Relaxed structures from a DFT study of N on O's site in Cu2O (Pn-3m)

They can include metastable forms and reference structures, such as a clean host or a free molecule. Learned potentials proposed many of the starting structures, and made any amorphous part.

A periodic cell (Cu36NO17, charge +1, atomic moments summing to 2 μB), relaxed in r2SCAN:
54
Lattice="0 -4.2466 -8.4931 -8.4931 0 4.2466 -4.2466 8.4931 0" pbc="T T T"
O -3.177 1.038 -7.442
Cu -4.263 -2.104 -6.358
Cu -6.368 -0.001 -6.364
Cu -4.229 2.103 -6.376
Cu -6.354 4.24 -6.391
Cu -2.136 -0.005 -6.345
O -5.329 -1.062 -5.288
O -1.063 -1.066 -5.293
O -9.543 3.16 -5.321
O -5.306 3.164 -5.326
Cu -6.367 2.112 -4.253
Cu -4.209 4.232 -4.298
Cu -8.462 -4.228 -4.226
Cu -6.429 -2.115 -4.209
Cu -2.143 -2.101 -4.225
Cu -8.44 -0.029 -4.245
Cu -4.251 0.001 -4.244
Cu -10.604 2.117 -4.238
Cu -8.511 4.246 -4.248
N -7.466 -3.164 -3.181
O -3.166 1.048 -3.186
O -7.437 1.085 -3.165
O -7.456 5.317 -3.183
Cu -8.487 -2.134 -2.135
Cu -4.285 -2.12 -2.121
Cu -6.359 0.027 -2.114
Cu -2.1 -0.009 -2.126
Cu -8.519 2.136 -2.104
Cu -4.233 2.11 -2.137
Cu -10.682 4.29 -2.137
Cu -6.394 4.264 -2.113
Cu -4.248 6.354 -2.133
O -9.588 3.209 -1.07
O -5.307 3.183 -1.092
O -5.284 7.43 -1.059
O -5.313 -1.041 -1.04
Cu -8.505 0.018 0.006
Cu -4.213 -0.004 0.008
Cu -10.614 2.126 0
Cu -6.365 2.135 -0.009
Cu -2.097 2.107 -0.005
Cu -8.499 4.241 -0.006
Cu -4.255 4.239 -0.01
Cu -10.615 6.341 -0.022
Cu -6.35 6.363 -0.01
O -7.414 5.296 1.042
O -7.408 1.058 1.058
O -3.184 1.084 1.077
O -11.674 5.293 1.056
Cu -6.368 -0.006 2.142
Cu -8.459 2.113 2.135
Cu -10.601 4.24 2.118
Cu -8.469 6.352 2.111
O -9.538 3.18 3.178
